Relaxed structures: La2CuVO6

In La2CuVO6, every Cu atom was replaced by Fe, Zn or Pt. Each began in the structure of La2CuVO6, and the atoms and the lattice relaxed within its symmetry.

La2CuVO6 (P4/mmm), spin-polarized, unstable to distortion according to a learned potential, relaxed in PBEsol (VASP):
{"group": "P4/mmm", "cell": {"a": 3.779, "c": 8.074}, "sites": [["Cu", "1a", 0, 0, 0], ["La", "2h", 0.5, 0.5, 0.2273], ["O", "2e", 0, 0.5, 0.5], ["O", "2f", 0, 0.5, 0], ["O", "2g", 0, 0, 0.2645], ["V", "1b", 0, 0, 0.5]]}

La2FeVO6 (P4/mmm), spin-polarized, unstable to distortion according to a learned potential, relaxed in PBEsol (VASP):
{"group": "P4/mmm", "cell": {"a": 3.802, "c": 7.762}, "sites": [["Fe", "1a", 0, 0, 0], ["La", "2h", 0.5, 0.5, 0.2384], ["O", "2e", 0, 0.5, 0.5], ["O", "2f", 0, 0.5, 0], ["O", "2g", 0, 0, 0.2507], ["V", "1b", 0, 0, 0.5]]}
